Computed properties of Lu4SbSe3 (I4/mmm)

This crystal was built from Sc4SbSe3 (I4/mmm) by replacing Sc by Lu.

The geometry is from r2SCAN (our DFT code, 500 eV cutoff) under symmetry constraints. Values from the hybrid HSE06 (our DFT code), PBEsol (our DFT code) and the machine-learned potential MACE-MPA-0 follow a separate relaxation.

Computing times, on virtual CPUs of a shared AMD EPYC server
Method | k-points | One run
r2SCAN (our DFT code) | 9×9×9 | 1.7 min on 1 CPU
PBEsol (our DFT code) | 9×9×9 | 90 s on 1 CPU
mBEEF (VASP) | 9×9×9 | not given
r2SCAN+SOC (our DFT code) | 9×9×9 | 87 s on 6 CPUs
HSEsol (our DFT code) | 7×7×7 | 67 s on 12 CPUs
HSE06 (our DFT code) | 7×7×7 | 63 s on 12 CPUs
MACE-MPA-0 | n/a | under 1 s on 1 CPU
One run is the wall time to compute the 8-atom cell from scratch, at fixed geometry with those k-points, plus any analysis of its bands, orbitals and charges, which differs between methods.

HSE06 tends to make a metal's bands too wide and its moments too large, so a GGA is often nearer to measurement. The density of states is a broadened average over interpolated bands, and can be 20% or more from the value at the Fermi level itself.

Formation energy (eV/atom): r2SCAN gives −1.629, HSE06 gives −1.602, PBEsol gives −1.461, MACE-MPA-0 gives −1.440
Volume per atom (Å³): r2SCAN gives 23.63, HSE06 gives 23.79, PBEsol gives 22.89, MACE-MPA-0 gives 23.92
Bulk modulus (GPa): r2SCAN gives 84, HSE06 gives 83, PBEsol gives 85, MACE-MPA-0 gives 78
Density of states at E_F (states/eV per atom): r2SCAN gives 0.42, HSE06 gives 0.36, PBEsol gives 0.43
Shear modulus (GPa): r2SCAN gives 40, HSE06 gives 41, PBEsol gives 37, MACE-MPA-0 gives 36
Debye temperature from elasticity (K): r2SCAN gives 240, HSE06 gives 244, PBEsol gives 231, MACE-MPA-0 gives 228
Highest phonon at Γ (cm⁻¹): HSE06 gives 204, PBEsol gives 208, MACE-MPA-0 gives 192

It has no band gap in r2SCAN, and the states at the Fermi level are mainly Lu d. It has none in HSEsol or HSE06 either.

At 0 K, PBEsol finds no imaginary vibration at the zone centre.

The crystal is tetragonal, I4/mmm (No. 139), with a = 5.746 Å, c = 11.449 Å. Its sites are Lu 4c (0, 1/2, 0), 4e (0, 0, 0.2553); Se 2b (0, 0, 1/2), 4d (0, 1/2, 1/4); Sb 2a (0, 0, 0).